Computed properties of Mo4GeC2P (P-6m2)

This crystal was modelled from Nb4SiC2P (P-6m2) by replacing Nb by Mo, then replacing Si by Ge.

The geometry is from r2SCAN (VASP, 520 eV cutoff) under symmetry constraints. Single-point runs followed with RPA@r2SCAN (VASP). Values from PBEsol (VASP) and the machine-learned potential PET-OMat-S follow a separate relaxation.

Computing times, on virtual CPUs of a shared Intel Xeon server
Method | k-points | One run
r2SCAN (VASP) | 15×15×3 | not given
PBEsol (VASP) | 15×15×3 | not given
SCAN (GPAW) | 15×15×3 | 2.3 min on 6 CPUs
SCAN+rVV10 (VASP) | 15×15×3 | not given
RPA@r2SCAN (VASP) | n/a | not given
PET-OMat-S | n/a | under 1 s on 1 CPU
One run is the wall time to compute the 8-atom cell from scratch, at fixed geometry with those k-points, plus any analysis of its bands, orbitals and charges, which differs between methods. The RPA's time for a cell covers about twenty starts of its program, on the primitive cell and several k-meshes, which count as one run.

The formation energy's elemental references include diamond-cubic C and orthorhombic P. The RPA's numerical error is about 5 meV per atom in a crystal with a clear gap and 15 in one without, or at times three times that, so it doesn't resolve smaller differences. Optical values are for the mean permittivity over polarisations, from direct transitions, broadened by 0.1 eV or more, and lack excitons, local fields and phonons. They have a k-mesh of their own (24×24×6), which can leave them a few per cent off. Free electrons have Gaussian fillings of 0.2 eV here, and an assumed damping of 0.1 eV. In tests on known metals, the reflectance of orange or red light was typically 5 points off, but up to 30 in coloured ones such as copper and gold. In tests on known crystals, the index and extinction at 193 nm were typically 0.1 off, and at times 0.6. The density of states is a broadened average over interpolated bands, and can be 20% or more from the value at the Fermi level itself.

The crystal is hexagonal, P-6m2 (No. 187), with a = 3.184 Å, c = 11.883 Å. Its sites are C 2h (1/3, 2/3, 0.2558); Ge 1e (2/3, 1/3, 0); P 1b (0, 0, 1/2); Mo 2i (2/3, 1/3, 0.3558), 2g (0, 0, 0.1705).

Formation energy (eV/atom): r2SCAN gives −0.154, PBEsol gives −0.220, RPA@r2SCAN gives −0.143, PET-OMat-S gives −0.193
Volume per atom (Å³): r2SCAN gives 13.04, PBEsol gives 12.74, PET-OMat-S gives 13.02
Reflectance at 589 nm (%): r2SCAN gives 59.3, PBEsol gives 61.9
Refractive index at 589 nm: r2SCAN gives 2.72, PBEsol gives 2.60
Extinction coefficient at 193 nm: r2SCAN gives 2.48, PBEsol gives 2.71
Bulk modulus (GPa): PET-OMat-S gives 209
Density of states at E_F (states/eV per atom): r2SCAN gives 0.61, PBEsol gives 0.62

It has no band gap in r2SCAN, and the states at the Fermi level are mainly Mo d.

At 0 K, PET-OMat-S finds no imaginary vibration in a supercell of 32 atoms.